Triclinic MnCr2S4 from first principles

The starting structure is Materials Project mp-1078000.

The geometry is from PBEsol (our DFT code, 420 eV cutoff) under symmetry constraints. Single-point runs followed with the hybrid HSE06 (VASP) and BEEF-vdW (VASP).

Computing times, on virtual CPUs of a shared AMD EPYC server
Method | k-points | One run
PBEsol (our DFT code) | 6×5×5 | 93 s on 2 CPUs
BEEF-vdW (VASP) | 6×5×5 | not given
r2SCAN (our DFT code) | 6×5×5 | 84 s on 2 CPUs
HISS (our DFT code) | 6×5×5 | 1.8 min on 12 CPUs
HSE06 (our DFT code) | 6×5×5 | 2.1 min on 12 CPUs
HSE06 (VASP) | 3×3×3 | not given
PBEsol+DMFT (w2dynamics) | 10×6×6 | not given
One run is the wall time to compute the 14-atom cell from scratch, at fixed geometry with those k-points, plus any analysis of its bands, orbitals and charges, which differs between methods. DMFT's k-points and times are for primitive cells, which can have fewer atoms, and one run covers its bands and all the iterations of its loop.

The formation energy's elemental references include antiferromagnetic fcc Mn and the S8 molecule. BEEF-vdW is a GGA with nonlocal correlation for dispersion forces, fitted with surface chemistry in mind. BEEF-vdW typically makes a semiconductor's gap 0.9 eV too narrow. Bulk MnCr2S4 was computed with one antiparallel order, which can lower its symmetry. At its relaxed geometry under PBEsol, the parallel order ends about 160 meV per magnetic atom higher, and no other order was tried.

Band gap (eV): PBEsol gives 0.07, HSE06 gives 1.65, BEEF-vdW gives 0.29
Formation energy (eV/atom): PBEsol gives −0.715
Volume per atom (Å³): PBEsol gives 15.67

The PBEsol gap is so narrow that the bands may be crossed or inverted. Dynamical mean-field theory (PBEsol+DMFT in w2dynamics; U = 4.5 eV and J = 0.7 eV on Cr d; U = 6 eV and J = 0.76 eV on Mn d; a static U of 3 eV on S p) describes the paramagnet at 600 K. Such results depend on U and J, and a gap is typically 0.6 eV off. The paramagnet is an insulator, whose states are 54% Cr and Mn d just below the gap and 76% just above. It has a gap of about 0.6 eV and unscreened d moments of up to 4.5 μB.

A sample of this composition has been made, with a cell that fits Fd-3m (Tsurkan et al., 2003).

At 0 K, PBEsol finds no imaginary vibration at the zone centre. r2SCAN in our DFT code and the hybrid HISS in our DFT code relax the crystal into a higher symmetry, or very nearly so.

The crystal is triclinic, P-1 (No. 2), with a = 3.350 Å, b = 5.871 Å, c = 6.454 Å, α = 115.3°, β = 104.9°, γ = 91.1°. Its sites are S 2i (0.096, 0.455, 0.244), 2i (0.356, 0.025, 0.723); Cr 2i (0.280, 0.282, 0.513); Mn 1a (0, 0, 0).